Eu6Al22Sn (Fm-3m)

The starting structure is that of Mg22La6Al (Fm-3m), with La replaced by Eu, Al replaced by Sn, and Mg replaced by Al.

VASP relaxed the atoms and the lattice in PBE+U, with PBE PAW potentials (Al, Sn_d, Eu), a 520 eV cutoff, Gaussian smearing of 0.1 eV, U = 6 eV on Eu f and 4×4×4 k-points along the computed cell's own vectors. The spins are collinear and spin–orbit coupling is left out, so no moment has an orbital part. An atom's moment is the part within a sphere round it, so the atoms' moments needn't add up to the cell's. In a test, a search of spin orders like the one below ended with antiparallel spins for three in four known antiferromagnets, and with parallel ones for seven in eight ferromagnets.

Computing times, on virtual CPUs of a shared server
Method | k-points | Work | Runs | Total CPU time
PBE+U (VASP) | 4×4×4 | 1 cell of 29 atoms, relaxed | 8 | 39 h
A total includes any relaxation, mostly from another method's geometry, and further runs for band edges, spin states, other properties or references, whose cells and meshes can differ.

The PBE+U formation energy is against the pure elements, each relaxed by the same method, and has no fitted corrections. In a test on known compounds, such values lay typically 0.05 eV per atom from measured enthalpies, and over 0.18 in one case of ten. It doesn't show whether the crystal is stable against other compounds.

The crystal is cubic, Fm-3m (No. 225), with a = 13.636 Å. These and the sites are of the conventional cell, and the computed one has 29 atoms.

Element | Site | Position | Spin moment in PBE+U (μB)
Al | 32f | 0.1335, 0.1335, 0.3665 | 0.00
Al | 32f | 0.1710, 0.1710, 0.1710 | 0.00
Al | 24d | 0, 1/4, 1/4 | −0.01
Sn | 4b | 0, 0, 1/2 | −0.01
Eu | 24e | 0, 0, 0.2206 | 6.75

Net spin moment of the 29-atom cell: PBE+U gives 43.89 μB
Formation energy: PBE+U gives −0.162 eV/atom
Volume: PBE+U gives 21.86 Å³ per atom

In PBE+U the state given has parallel spins, and no gap or one of under 0.1 eV. Its spins started with sizes of 7 μB on Eu. The crystal was first relaxed from a start with parallel spins, and two other patterns of signs were then tried at that geometry. The first state is the one given. The nearest other had antiparallel spins that don't cancel, with a net moment of 29.12 μB for this cell, and lay 6 meV per atom of Eu above it. So small a difference leaves the true order open. The relaxation kept the symmetry of the atoms and their starting spins. Any distortions of under 0.02 Å were then averaged out.